Relaxed structures: Al2AsP

One point defect at a time was put into Al2AsP: As vacancy (site 2 of 3); P-on-As antisite (site 2 of 3); Al interstitial. The perfect cell has 48 atoms. Its lattice was held, and the atoms relaxed.

Al2AsP (P3m1), relaxed in LDA (VASP):
{"group": "P3m1", "cell": {"a": 3.92, "c": 19.198}, "sites": [["Al", "1a", 0, 0, 0.169], ["Al", "1a", 0, 0, 0.6643], ["Al", "1b", "1/3", "2/3", 0.0072], ["Al", "1b", "1/3", "2/3", 0.4929], ["Al", "1c", "2/3", "1/3", 0.331], ["Al", "1c", "2/3", "1/3", 0.8357], ["As", "1a", 0, 0, 0.7914], ["As", "1b", "1/3", "2/3", 0.62], ["As", "1c", "2/3", "1/3", 0.9627], ["P", "1a", 0, 0, 0.2919], ["P", "1b", "1/3", "2/3", 0.13], ["P", "1c", "2/3", "1/3", 0.4539]]}

A neutral As vacancy (site 2 of 3) in Al2AsP (P3m1), 48-atom cell, spin-polarized, relaxed in LDA (VASP):
{"group": "P3m1", "cell": {"a": 7.839, "c": 19.198}, "sites": [["Al", "1a", 0, 0, 0.4882], ["Al", "1a", 0, 0, 0.9931], ["Al", "1b", "1/3", "2/3", 0.172], ["Al", "1b", "1/3", "2/3", 0.6677], ["Al", "1c", "2/3", "1/3", 0.3367], ["Al", "1c", "2/3", "1/3", 0.8283], ["Al", "3d", 0.0015, 0.5007, 0.9938], ["Al", "3d", 0.1556, 0.3112, 0.3428], ["Al", "3d", 0.1666, 0.3331, 0.8303], ["Al", "3d", 0.3289, 0.1644, 0.6651], ["Al", "3d", 0.3323, 0.1661, 0.1658], ["Al", "3d", 0.5008, 0.0015, 0.5066], ["As", "1b", "1/3", "2/3", 0.0417], ["As", "1c", "2/3", "1/3", 0.2093], ["As", "3d", 0.0011, 0.5006, 0.3802], ["As", "3d", 0.1638, 0.3277, 0.2141], ["As", "3d", 0.3329, 0.1665, 0.0383], ["P", "1a", 0, 0, 0.87], ["P", "1b", "1/3", "2/3", 0.5451], ["P", "1c", "2/3", "1/3", 0.7031], ["P", "3d", 0.1665, 0.333, 0.7069], ["P", "3d", 0.3248, 0.1624, 0.541], ["P", "3d", 0.5002, 0.0004, 0.8699]]}

A neutral P-on-As antisite (site 2 of 3) in Al2AsP (P3m1), 48-atom cell, relaxed in LDA (VASP):
{"group": "P3m1", "cell": {"a": 7.839, "c": 19.198}, "sites": [["Al", "1a", 0, 0, 0.5038], ["Al", "1a", 0, 0, 0.9929], ["Al", "1b", "1/3", "2/3", 0.1662], ["Al", "1b", "1/3", "2/3", 0.6687], ["Al", "1c", "2/3", "1/3", 0.3359], ["Al", "1c", "2/3", "1/3", 0.8306], ["Al", "3d", 0.0005, 0.5002, 0.9931], ["Al", "3d", 0.1633, 0.3266, 0.337], ["Al", "3d", 0.1667, 0.3333, 0.8308], ["Al", "3d", 0.3325, 0.1663, 0.6683], ["Al", "3d", 0.3332, 0.1666, 0.1645], ["Al", "3d", 0.5002, 0.0003, 0.5069], ["As", "1b", "1/3", "2/3", 0.0386], ["As", "1c", "2/3", "1/3", 0.2087], ["As", "3d", 0.0005, 0.5003, 0.3799], ["As", "3d", 0.166, 0.3319, 0.2097], ["As", "3d", 0.3333, 0.1666, 0.0374], ["P", "1a", 0, 0, 0.3798], ["P", "1a", 0, 0, 0.87], ["P", "1b", "1/3", "2/3", 0.5458], ["P", "1c", "2/3", "1/3", 0.7073], ["P", "3d", 0, 0.5, 0.8701], ["P", "3d", 0.1667, 0.3333, 0.7079], ["P", "3d", 0.3319, 0.1659, 0.5451]]}

A neutral Al interstitial in Al2AsP (P3m1), 48-atom cell, relaxed in LDA (VASP):
{"group": "P3m1", "cell": {"a": 7.839, "c": 19.198}, "sites": [["Al", "1a", 0, 0, 0.3221], ["Al", "1a", 0, 0, 0.4569], ["Al", "1a", 0, 0, 0.8319], ["Al", "1b", "1/3", "2/3", 0.5102], ["Al", "1b", "1/3", "2/3", 0.9908], ["Al", "1c", "2/3", "1/3", 0.1636], ["Al", "1c", "2/3", "1/3", 0.6776], ["Al", "3d", 0.004, 0.502, 0.3352], ["Al", "3d", 0.1663, 0.3325, 0.6702], ["Al", "3d", 0.1703, 0.3407, 0.1614], ["Al", "3d", 0.3335, 0.1667, 0.9921], ["Al", "3d", 0.3489, 0.1744, 0.5123], ["Al", "3d", 0.5, 0.0001, 0.8316], ["As", "1a", 0, 0, 0.1983], ["As", "1b", "1/3", "2/3", 0.3825], ["As", "1c", "2/3", "1/3", 0.0371], ["As", "3d", 0.1674, 0.3349, 0.0355], ["As", "3d", 0.3342, 0.1671, 0.3805], ["As", "3d", 0.5002, 0.0005, 0.2087], ["P", "1a", 0, 0, 0.7087], ["P", "1b", "1/3", "2/3", 0.8691], ["P", "1c", "2/3", "1/3", 0.555], ["P", "3d", 0.0025, 0.5013, 0.7089], ["P", "3d", 0.1662, 0.3324, 0.5465], ["P", "3d", 0.3337, 0.1668, 0.8697]]}
